Relaxed structures: ScZnInO4

One point defect at a time was put into ScZnInO4: Zn vacancy; In vacancy. The perfect cell has 28 atoms. Its lattice was held, and the atoms relaxed.

A neutral Zn vacancy in ScZnInO4 (R3m), 28-atom cell, spin-polarized, relaxed in r2SCAN (VASP):
{"group": "R3m", "cell": {"a": 6.824, "c": 26.453}, "sites": [["In", "3a", 0, 0, 0.999], ["In", "9b", 0.1687, 0.3375, 0.3343], ["O", "3a", 0, 0, 0.1329], ["O", "3a", 0, 0, 0.2952], ["O", "3a", 0, 0, 0.7013], ["O", "3a", 0, 0, 0.8709], ["O", "9b", 0.0022, 0.5011, 0.8805], ["O", "9b", 0.0042, 0.5021, 0.7038], ["O", "9b", 0.0565, 0.5282, 0.1331], ["O", "9b", 0.1701, 0.3402, 0.6251], ["Sc", "3a", 0, 0, 0.217], ["Sc", "9b", 0.1668, 0.3336, 0.5477], ["Zn", "9b", 0.011, 0.5055, 0.777]]}

A neutral Zn vacancy in ScZnInO4 (R3m), 28-atom cell, spin-polarized, relaxed in PBEsol (Quantum ESPRESSO):
{"group": "R3m", "cell": {"a": 6.784, "c": 26.36}, "sites": [["In", "3a", 0, 0, 0.0011], ["In", "9b", 0.0029, 0.5015, 0.9995], ["O", "3a", 0, 0, 0.1274], ["O", "3a", 0, 0, 0.2988], ["O", "3a", 0, 0, 0.7052], ["O", "3a", 0, 0, 0.8673], ["O", "9b", 0.0051, 0.5025, 0.7083], ["O", "9b", 0.1679, 0.3358, 0.4527], ["O", "9b", 0.1685, 0.3369, 0.6295], ["O", "9b", 0.1916, 0.3832, 0.1999], ["Sc", "3a", 0, 0, 0.7833], ["Sc", "9b", 0.0001, 0.5, 0.7864], ["Zn", "9b", 0.1698, 0.3395, 0.5557]]}

A neutral In vacancy in ScZnInO4 (R3m), 28-atom cell, spin-polarized, relaxed in r2SCAN (VASP):
{"group": "R3m", "cell": {"a": 6.824, "c": 26.453}, "sites": [["In", "9b", 0.1683, 0.3367, 0.3302], ["O", "3a", 0, 0, 0.1286], ["O", "3a", 0, 0, 0.2885], ["O", "3a", 0, 0, 0.708], ["O", "3a", 0, 0, 0.8777], ["O", "9b", 0.0004, 0.5002, 0.8739], ["O", "9b", 0.0319, 0.516, 0.2918], ["O", "9b", 0.1691, 0.3382, 0.4659], ["O", "9b", 0.1973, 0.3945, 0.0419], ["Sc", "3a", 0, 0, 0.2111], ["Sc", "9b", 0.0001, 0.5, 0.2169], ["Zn", "3a", 0, 0, 0.7817], ["Zn", "9b", 0.1677, 0.3355, 0.1144]]}

A neutral In vacancy in ScZnInO4 (R3m), 28-atom cell, spin-polarized, relaxed in PBEsol (Quantum ESPRESSO):
{"group": "R3m", "cell": {"a": 6.784, "c": 26.36}, "sites": [["In", "9b", 0.0029, 0.5015, 0.0015], ["O", "3a", 0, 0, 0.1202], ["O", "3a", 0, 0, 0.2929], ["O", "3a", 0, 0, 0.7106], ["O", "3a", 0, 0, 0.8704], ["O", "9b", 0.004, 0.502, 0.8673], ["O", "9b", 0.0486, 0.5243, 0.2921], ["O", "9b", 0.1672, 0.3345, 0.4592], ["O", "9b", 0.1844, 0.3688, 0.042], ["Sc", "3a", 0, 0, 0.7875], ["Sc", "9b", 0.167, 0.3341, 0.1171], ["Zn", "3a", 0, 0, 0.2197], ["Zn", "9b", 0.0007, 0.5003, 0.2202]]}
